Relaxed structures: ZnO

The amount of Cl in ZnO was varied, by putting it in place of one O atom in cells of 32, 16 and 8 atoms. In each cell the atoms and the lattice relaxed.

Cl substituting for O in ZnO (F-43m), 6.25% Cl, relaxed in PBEsol (GPAW):
{"group": "I-43m", "cell": {"a": 9.227}, "sites": [["Cl", "2a", 0, 0, 0], ["O", "6b", 0, 0, 0.5], ["O", "24g", 0.0009, 0.2537, 0.7463], ["Zn", "8c", 0.15, 0.15, 0.15], ["Zn", "24g", 0.122, 0.122, 0.6255]]}

Cl substituting for O in ZnO (F-43m), 12.5% Cl, relaxed in PBEsol (GPAW):
{"group": "F-43m", "cell": {"a": 9.355}, "sites": [["Cl", "4d", 0.25, 0.25, 0.75], ["O", "4c", 0.25, 0.25, 0.25], ["O", "24f", 0, 0, 0.2543], ["Zn", "16e", 0.1051, 0.1051, 0.8949], ["Zn", "16e", 0.1261, 0.1261, 0.3739]]}

Cl substituting for O in ZnO (F-43m), 25% Cl, relaxed in PBEsol (GPAW):
{"group": "P-43m", "cell": {"a": 4.823}, "sites": [["Cl", "1b", 0.5, 0.5, 0.5], ["O", "3d", 0, 0, 0.5], ["Zn", "4e", 0.2051, 0.2051, 0.2051]]}
